Computed properties of CoIrAg14 (Cmmm)

CoIrAg14 was built from NiCu7 (I4/mmm; itself made from Cu by substitution) by replacing Cu by Ag, then replacing 50% of the Ni by Co in an ordered pattern, then replacing Ni by Ir.

Method
Our DFT code relaxed the cell in PBEsol, with our DFT code's soft PAW datasets, plane waves to 420 eV, Gaussian smearing of 0.1 eV. That geometry also served for the hybrid HSE06 (our DFT code). A copy was also relaxed with the machine-learned potential PET-OMat-S.

Computing times, on virtual CPUs of a shared AMD EPYC server
Method | k-points | One run
PBEsol (our DFT code) | 5×6×6 | 1.7 min on 2 CPUs
r2SCAN (VASP) | 5×6×6 | not given
MN15-L (VASP) | 5×6×6 | not given
HSE06 (our DFT code) | 5×6×6 | 2.2 min on 16 CPUs
HSE12s (our DFT code) | 5×6×6 | 2.4 min on 16 CPUs
PET-OMat-S | n/a | under 1 s on 1 CPU
PBEsol+DMFT (w2dynamics) | 6×6×6 | not given
One run is the wall time to compute the 16-atom cell from scratch, at fixed geometry with those k-points, plus any analysis of its bands, orbitals and charges, which differs between methods. DMFT's k-points and times are for primitive cells, which can have fewer atoms, and one run covers its bands and all the iterations of its loop.

HSE06 tends to make a metal's bands too wide and its moments too large, so a GGA is often nearer to measurement. The density of states is a broadened average over interpolated bands, and can be 20% or more from the value at the Fermi level itself. The spins were started parallel, and another order may lie lower.

Structure
{"space_group": "Cmmm (No. 65)", "abc_angstrom": [5.73, 15.712, 5.731], "angles": [90, 90, 90], "sites": [["Co", "2b", 0, 0.5, 0], ["Ir", "2d", 0, 0, 0.5], ["Ag", "4j", 0, 0.2501, 0.5], ["Ag", "4i", 0, 0.2503, 0], ["Ag", "16r", 0.2516, 0.1216, 0.2486], ["Ag", "2a", 0, 0, 0], ["Ag", "2c", 0, 0.5, 0.5]]}

Stability
At 0 K, PET-OMat-S finds no imaginary vibration in a supercell of 64 atoms. In PBEsol it is unstable against its elements.

Properties
Property | Method and value
Formation energy (eV/atom) | PBEsol gives 0.186, PET-OMat-S gives 0.167
Spin moment per atom (μB) | PBEsol gives 0.10, HSE06 gives 0.13
Volume per atom (Å³) | PBEsol gives 16.12, PET-OMat-S gives 17.18
Bulk modulus (GPa) | PET-OMat-S gives 98
Density of states within 0.4 eV of E_F (states/eV per atom) | PBEsol gives 0.52, HSE06 gives 0.27

It has no band gap in PBEsol. It has none in HSE06 or HSE12s either. Dynamical mean-field theory (PBEsol+DMFT in w2dynamics; U = 7.3 eV and J = 0.88 eV on Co d) describes the paramagnet at 600 K. Such results depend on U and J. The paramagnet is a metal whose carriers scatter off the localised d electrons of Co, so no mass enhancement is given. It has unscreened d moments of up to 1.9 μB.